Computed properties of CaAg6Sn2 (P4/mmm)

This crystal was derived from SrAg6Sn2 (P4/mmm) by replacing Sr by Ca.

Method
The geometry is from PBEsol (our DFT code, 420 eV cutoff) under symmetry constraints. Values from the hybrid HSE06 (our DFT code), the machine-learned potential SevenNet-l3i5 and r2SCAN (VASP) follow a separate relaxation.

Computing times, on virtual CPUs of a shared AMD EPYC server
Method | k-points | One run
PBEsol (our DFT code) | 7×7×4 | 28 s on 1 CPU
SCAN+rVV10 (VASP) | 7×7×4 | not given
r2SCAN (VASP) | 7×7×4 | not given
HSE06 (our DFT code) | 7×7×4 | 68 s on 8 CPUs
SevenNet-l3i5 | n/a | under 1 s on 1 CPU
One run is the wall time to compute the 9-atom cell from scratch, at fixed geometry with those k-points, plus any analysis of its bands, orbitals and charges, which differs between methods.

HSE06 tends to make a metal's bands too wide and its moments too large, so a GGA is often nearer to measurement. The density of states is a broadened average over interpolated bands, and can be 20% or more from the value at the Fermi level itself.

Properties
Property | Method and value
Formation energy (eV/atom) | PBEsol gives −0.148, HSE06 gives −0.139, SevenNet-l3i5 gives −0.136, r2SCAN gives −0.136
Volume per atom (Å³) | PBEsol gives 20.71, HSE06 gives 21.81, SevenNet-l3i5 gives 21.90, r2SCAN gives 21.47
Bulk modulus (GPa) | PBEsol gives 77, SevenNet-l3i5 gives 59
Density of states at E_F (states/eV per atom) | PBEsol gives 0.30, HSE06 gives 0.24, r2SCAN gives 0.28
Shear modulus (GPa) | PBEsol gives 20, SevenNet-l3i5 gives 14
Debye temperature from elasticity (K) | PBEsol gives 191, SevenNet-l3i5 gives 163
Highest phonon at Γ (cm⁻¹) | PBEsol gives 188, SevenNet-l3i5 gives 144

It has no band gap in PBEsol. It has none in HSE06 either.

Stability
At 0 K, PBEsol finds no imaginary vibration at the zone centre.

Structure
The crystal is tetragonal (P4/mmm). Its primitive cell in POSCAR format:
CaAg6Sn2
1.0
4.4907 0 0
0 4.4907 0
0 0 9.2412
Ca Ag Sn
1 6 2
Direct
0 0 0
0 0 0.5
0.5 0.5 0.5
0 0.5 0.3163
0 0.5 0.6837
0.5 0 0.3163
0.5 0 0.6837
0.5 0.5 0.1496
0.5 0.5 0.8504